Relaxed structures: MgNiP2O7

One point defect at a time was put into MgNiP2O7: O vacancy (site 3 of 4); P vacancy. The perfect cell has 33 atoms. Its lattice was held, and the atoms relaxed.

MgNiP2O7 (C2), spin-polarized, relaxed in r2SCAN (VASP):
{"group": "C2", "cell": {"a": 6.419, "b": 8.242, "c": 4.481, "beta": 103.23}, "sites": [["Mg", "2a", 0, 0.0018, 0], ["Ni", "2a", 0, 0.3751, 0], ["O", "2b", 0, 0.7091, 0.5], ["O", "4c", 0.1197, 0.1884, 0.2852], ["O", "4c", 0.2224, 0.5382, 0.2254], ["O", "4c", 0.2327, 0.8449, 0.2176], ["P", "4c", 0.2198, 0.6932, 0.4071]]}

MgNiP2O7 (C2), spin-polarized, relaxed in PBEsol (Quantum ESPRESSO):
{"group": "C2", "cell": {"a": 6.42, "b": 8.262, "c": 4.486, "beta": 103.01}, "sites": [["Mg", "2a", 0, 0.9987, 0], ["Ni", "2a", 0, 0.3722, 0], ["O", "2b", 0, 0.723, 0.5], ["O", "4c", 0.1185, 0.186, 0.2833], ["O", "4c", 0.2177, 0.5362, 0.2272], ["O", "4c", 0.2388, 0.845, 0.2141], ["P", "4c", 0.2208, 0.6936, 0.4064]]}

A neutral O vacancy (site 3 of 4) in MgNiP2O7 (C2), 33-atom cell, spin-polarized, relaxed in r2SCAN (VASP):
32
Lattice="5.387 0 4.371 4.2419 -4.1209 -4.3554 4.2419 4.1209 -4.3554" pbc="T T T"
O 6.927 1.536 -5.584
O 6.214 -1.338 -5.398
O 9.509 0.424 -5.239
Ni 4.349 -1.087 -4.414
Mg 7.455 -0.011 -4.353
Mg 4.21 -4.077 -4.323
Ni 10.604 -1.078 -4.317
O 8.669 -1.357 -3.439
O 5.515 0.268 -3.394
O 11.855 0.319 -3.36
O 5.404 2.8 -3.363
O 7.897 1.583 -3.1
O 4.826 -2.539 -3.046
P 8.27 -2.601 -2.565
P 5.21 1.51 -2.575
P 11.686 1.619 -2.595
O 10.162 1.906 -2.332
O 3.703 1.468 -2.183
O 6.904 -1.917 -1.807
P 2.18 1.487 -1.821
P 8.701 1.658 -1.812
P 5.398 -2.379 -1.637
O 9.147 -2.607 -1.268
O 5.941 1.499 -1.237
O 1.913 0.26 -0.963
O 8.62 0.357 -1.033
O 8.369 2.862 -0.95
O 4.937 -1.155 -0.808
Mg 6.739 -0.098 -0.26
Ni 3.062 -1.024 0.065
O 7.851 -1.278 0.947
O 6.875 1.423 1.191

A neutral O vacancy (site 3 of 4) in MgNiP2O7 (C2), 33-atom cell, spin-polarized, relaxed in PBEsol (Quantum ESPRESSO):
32
Lattice="5.3949 0 4.389 4.2345 -4.1312 -4.3566 4.2345 4.1312 -4.3566" pbc="T T T"
O 6.926 1.532 -5.58
O 6.19 -1.338 -5.393
O 9.496 0.407 -5.235
Ni 4.351 -1.1 -4.405
Mg 7.455 -0.022 -4.351
Mg 4.2 -4.097 -4.318
Ni 10.592 -1.096 -4.307
O 8.682 -1.356 -3.432
O 5.523 0.248 -3.389
O 5.423 2.811 -3.369
O 11.813 0.318 -3.346
O 4.822 -2.555 -3.055
O 7.889 1.586 -3.1
P 5.22 1.509 -2.577
P 11.683 1.635 -2.583
P 8.283 -2.611 -2.55
O 10.158 2.006 -2.309
O 3.693 1.489 -2.208
O 6.904 -1.907 -1.791
P 2.159 1.486 -1.822
P 8.69 1.676 -1.796
P 5.386 -2.391 -1.628
O 9.158 -2.61 -1.235
O 5.938 1.496 -1.216
O 1.915 0.243 -0.959
O 8.644 0.358 -1.024
O 8.324 2.883 -0.923
O 4.92 -1.155 -0.797
Mg 6.744 -0.114 -0.259
Ni 3.059 -1.047 0.06
O 7.887 -1.269 0.956
O 6.849 1.415 1.199
